Relaxed structures: MgSiO3

Films of MgSiO3 with (11-20) faces were cut to different thicknesses. Each has the bulk's composition, and bare surfaces. Indices refer to the conventional cell of the ordered crystal (R3c). The in-plane lattice was held at the bulk's, and all atoms relaxed.

The (11-20) surface of MgSiO3 (R3c), 4.9 Å film, relaxed in PBE (VASP):
20
Lattice="7.0193 0 0 -0.241 5.0421 0 0 0 17.4346" pbc="T T F"
O 4.594 2.53 6.645
O 0.652 4.505 6.662
Mg 2.588 3.666 6.992
O 2.804 0.865 7.08
Mg 5.994 3.746 7.397
Si 1.131 0.738 7.723
Si 4.402 1.258 7.689
O 6.295 0.937 7.927
O 1.343 2.436 8.21
O 4.087 4.53 8.215
O 4.207 2.009 9.22
O 1.222 4.957 9.225
O 6.175 3.458 9.508
Si 1.011 3.259 9.711
Si 4.282 3.779 9.745
Mg 6.115 1.225 10.038
Mg 2.709 1.145 10.442
O 2.684 3.386 10.355
O 4.714 0.009 10.79
O 0.773 1.984 10.773

The (11-20) surface of MgSiO3 (R3c), 7.3 Å film, relaxed in PBE (VASP):
30
Lattice="7.0193 0 0 -0.241 5.0421 0 0 0 19.8733" pbc="T T F"
O 0.709 4.57 6.485
O 4.493 2.766 6.631
O 3.086 0.682 6.782
Mg 2.684 3.615 6.998
Mg 6.023 3.889 7.256
Si 1.499 0.706 7.451
Si 4.425 1.38 7.53
O 5.963 0.829 7.63
O 1.396 2.273 7.861
O 3.823 4.482 8.522
O 1.221 4.98 9.009
O 4.135 1.96 9.168
O 6.169 3.379 9.29
Mg 6.13 1.191 9.63
Si 4.225 3.636 9.828
Si 0.716 3.636 10.045
Mg 2.62 1.191 10.243
O 2.659 3.379 10.583
O 0.625 1.96 10.705
O 4.73 4.98 10.864
O 0.314 4.482 11.351
O 4.906 2.273 12.013
O 2.453 0.829 12.244
Si 0.916 1.38 12.343
Si 5.009 0.706 12.423
Mg 2.513 3.889 12.618
Mg 6.193 3.615 12.876
O 6.596 0.682 13.091
O 0.984 2.766 13.242
O 4.219 4.57 13.388

The (11-20) surface of MgSiO3 (R3c), 9.8 Å film, relaxed in PBE (VASP):
40
Lattice="7.0193 0 0 -0.241 5.0421 0 0 0 22.3121" pbc="T T F"
O 4.496 2.798 6.519
O 0.7 4.522 6.522
O 3.136 0.611 6.816
Mg 2.752 3.615 7.101
Mg 5.94 3.963 7.343
Si 1.511 0.666 7.444
Si 4.469 1.445 7.433
O 6.002 0.909 7.606
O 1.52 2.213 7.957
O 3.986 4.368 8.604
O 4.137 1.928 9.037
O 1.248 4.949 9.013
O 6.292 3.43 9.339
Mg 5.955 1.264 9.708
Mg 2.482 1.359 9.902
Si 4.285 3.549 9.98
Si 0.796 3.633 10.062
O 2.533 3.332 10.482
O 0.579 1.914 10.765
O 4.72 4.994 10.98
O 4.841 2.473 11.332
O 0.459 4.435 11.547
O 2.653 0.811 11.83
Si 4.406 1.028 12.332
Si 0.916 1.112 12.251
Mg 2.362 3.88 12.41
Mg 5.834 3.785 12.605
O 6.413 0.909 12.973
O 1.369 2.428 13.299
O 4.017 4.45 13.275
O 4.107 1.847 13.708
O 1.4 4.734 14.355
O 5.882 3.43 14.706
Si 1.391 3.187 14.868
Si 4.349 3.966 14.879
Mg 6.061 1.442 14.969
Mg 2.873 1.093 15.211
O 3.016 3.132 15.496
O 4.617 0.277 15.793
O 0.821 2.001 15.79
